Relaxed structures: Cs2NaYF6

In Cs2NaYF6, every Na atom was replaced by Li, K, Rb or Ag. Each began in the structure of Cs2NaYF6, and the atoms and the lattice relaxed within its symmetry.

Cs2NaYF6 (Fm-3m), relaxed in LDA (VASP):
{"group": "Fm-3m", "cell": {"a": 8.783}, "sites": [["Cs", "8c", 0.25, 0.25, 0.25], ["F", "24e", 0, 0, 0.244], ["Na", "4b", 0, 0, 0.5], ["Y", "4a", 0, 0, 0]]}

Cs2LiYF6 (Fm-3m), unstable to distortion according to a learned potential, relaxed in LDA (VASP):
{"group": "Fm-3m", "cell": {"a": 8.545}, "sites": [["Cs", "8c", 0.25, 0.25, 0.25], ["F", "24e", 0, 0, 0.2524], ["Li", "4b", 0, 0, 0.5], ["Y", "4a", 0, 0, 0]]}

Cs2LiYF6 (Fm-3m), unstable to distortion according to a learned potential, relaxed in r2SCAN (GPAW):
{"group": "Fm-3m", "cell": {"a": 8.806}, "sites": [["Cs", "8c", 0.25, 0.25, 0.25], ["F", "24e", 0, 0, 0.2481], ["Li", "4b", 0, 0, 0.5], ["Y", "4a", 0, 0, 0]]}

Cs2KYF6 (Fm-3m), relaxed in LDA (VASP):
{"group": "Fm-3m", "cell": {"a": 9.18}, "sites": [["Cs", "8c", 0.25, 0.25, 0.25], ["F", "24e", 0, 0, 0.2323], ["K", "4b", 0, 0, 0.5], ["Y", "4a", 0, 0, 0]]}

Cs2KYF6 (Fm-3m), relaxed in r2SCAN (GPAW):
{"group": "Fm-3m", "cell": {"a": 9.426}, "sites": [["Cs", "8c", 0.25, 0.25, 0.25], ["F", "24e", 0, 0, 0.2295], ["K", "4b", 0, 0, 0.5], ["Y", "4a", 0, 0, 0]]}

Cs2RbYF6 (Fm-3m), unstable to distortion according to a learned potential, relaxed in LDA (VASP):
{"group": "Fm-3m", "cell": {"a": 9.389}, "sites": [["Cs", "8c", 0.25, 0.25, 0.25], ["F", "24e", 0, 0, 0.2269], ["Rb", "4b", 0, 0, 0.5], ["Y", "4a", 0, 0, 0]]}

Cs2RbYF6 (Fm-3m), unstable to distortion according to a learned potential, relaxed in r2SCAN (GPAW):
{"group": "Fm-3m", "cell": {"a": 9.648}, "sites": [["Cs", "8c", 0.25, 0.25, 0.25], ["F", "24e", 0, 0, 0.2241], ["Rb", "4b", 0, 0, 0.5], ["Y", "4a", 0, 0, 0]]}

Cs2AgYF6 (Fm-3m), relaxed in LDA (VASP):
{"group": "Fm-3m", "cell": {"a": 8.973}, "sites": [["Ag", "4b", 0, 0, 0.5], ["Cs", "8c", 0.25, 0.25, 0.25], ["F", "24e", 0, 0, 0.2376], ["Y", "4a", 0, 0, 0]]}

Cs2AgYF6 (Fm-3m), held on the lattice of Cs2NaYF6, relaxed in LDA (VASP):
{"group": "Fm-3m", "cell": {"a": 8.783}, "sites": [["Ag", "4b", 0, 0, 0.5], ["Cs", "8c", 0.25, 0.25, 0.25], ["F", "24e", 0, 0, 0.2398], ["Y", "4a", 0, 0, 0]]}

Cs2AgYF6 (Fm-3m), held on the lattice of Cs2NaYF6, relaxed in r2SCAN (GPAW):
{"group": "Fm-3m", "cell": {"a": 9.023}, "sites": [["Ag", "4b", 0, 0, 0.5], ["Cs", "8c", 0.25, 0.25, 0.25], ["F", "24e", 0, 0, 0.237], ["Y", "4a", 0, 0, 0]]}
